Crystal record: CsNO2 (Cm)

This crystal was built from KNO2 (Cm) by replacing K by Cs.

VASP relaxed the cell in r2SCAN, with PBE PAW potentials (N, O, Cs_sv), a 520 eV cutoff, Gaussian smearing of 0.02 eV. That geometry also served for MGGAC (VASP). A copy was also relaxed with the hybrid HSE06 (VASP) and PBEsol (Quantum ESPRESSO).

Computing times, on virtual CPUs of a shared Intel Xeon server
Method | k-points | One run
r2SCAN (VASP) | 7×7×9 | not given
PBEsol (Quantum ESPRESSO) | 7×7×9 | 3.9 min on 1 CPU
TPSS (Quantum ESPRESSO) | 7×7×9 | 9.9 min on 6 CPUs
MGGAC (VASP) | 7×7×9 | not given
HSE06 (VASP) | 5×5×6 | not given
DD-PBE0 (VASP) | 4×4×5 | not given
One run is the wall time to compute the 4-atom cell from scratch, at fixed geometry with those k-points, plus any analysis of its bands, orbitals and charges, which differs between methods. One run of DD-PBE0 (VASP) leaves out the run for its permittivity. Semilocal runs correct the energies, forces and stresses of HSE06 (VASP) for a coarse k-mesh, and a single run's time leaves them out.

The cell's proportions changed by 23% as it relaxed. MGGAC is a meta-GGA whose exchange comes from a model hole and depends on the kinetic energy density alone.

data_CsNO2
_symmetry_space_group_name_H-M 'Cm'
_symmetry_Int_Tables_number 8
_cell_length_a 7.525
_cell_length_b 5.852
_cell_length_c 4.899
_cell_angle_alpha 90
_cell_angle_beta 117.29
_cell_angle_gamma 90
loop_
_atom_site_label
_atom_site_fract_x
_atom_site_fract_y
_atom_site_fract_z
N1 0.5059 0 0.4536
O1 0.0635 0.3172 0.6074
Cs1 0.0018 0 0.056

Method | Band gap (eV) | Formation energy (eV/atom) | Volume per atom (Å³) | Highest TO phonon at Γ (cm⁻¹)
r2SCAN | 2.96 | −0.995 | 23.96 | n/a
HSE06 | 4.53 | −0.931 | 25.35 | n/a
PBEsol | 2.49 | −1.027 | 23.76 | 1316
MGGAC | 3.23 | n/a | n/a | n/a

In r2SCAN the gap is indirect; the valence edge is mainly O p and N p; the conduction edge is mainly N p and O p. The hybrid DD-PBE0 in the program VASP disagrees on the band gap, giving 7.42 eV. r2SCAN in the program GPAW has no result, as its relaxation didn't settle in 14 steps. The machine-learned potential MACE-MPA-0 has no result, as it relaxes the crystal to another structure.

At 0 K, PBEsol finds almost no stiffness against one strain.